Relaxed structures: Nb4N3

Biaxial strain was applied to Nb4N3 in the (100) plane. Positive strain is tensile. The atoms and the rest of the lattice relaxed, so that the only stress is the imposed one.

Nb4N3 (I4/mmm), +1% biaxial strain in the (100) plane, relaxed in PBEsol (Quantum ESPRESSO):
{"group": "Immm", "cell": {"a": 4.348, "b": 4.406, "c": 8.671}, "sites": [["N", "2a", 0, 0, 0], ["N", "4j", 0, 0.5, 0.2499], ["Nb", "2b", 0, 0.5, 0.5], ["Nb", "2d", 0, 0.5, 0], ["Nb", "4i", 0, 0, 0.2519]]}

Nb4N3 (I4/mmm), +2% biaxial strain in the (100) plane, relaxed in PBEsol (Quantum ESPRESSO):
{"group": "Immm", "cell": {"a": 4.332, "b": 4.45, "c": 8.757}, "sites": [["N", "2a", 0, 0, 0], ["N", "4j", 0, 0.5, 0.2497], ["Nb", "2b", 0, 0.5, 0.5], ["Nb", "2d", 0, 0.5, 0], ["Nb", "4i", 0, 0, 0.2506]]}

Nb4N3 (I4/mmm), +3% biaxial strain in the (100) plane, relaxed in PBEsol (Quantum ESPRESSO):
{"group": "Immm", "cell": {"a": 4.318, "b": 4.494, "c": 8.843}, "sites": [["N", "2a", 0, 0, 0], ["N", "4j", 0, 0.5, 0.2495], ["Nb", "2b", 0, 0.5, 0.5], ["Nb", "2d", 0, 0.5, 0], ["Nb", "4i", 0, 0, 0.249]]}

Nb4N3 (I4/mmm), +3% biaxial strain in the (100) plane, other dimensions held, relaxed in PBEsol (Quantum ESPRESSO):
{"group": "Immm", "cell": {"a": 4.363, "b": 4.494, "c": 8.843}, "sites": [["N", "2a", 0, 0, 0], ["N", "4j", 0, 0.5, 0.2496], ["Nb", "2b", 0, 0.5, 0.5], ["Nb", "2d", 0, 0.5, 0], ["Nb", "4i", 0, 0, 0.249]]}
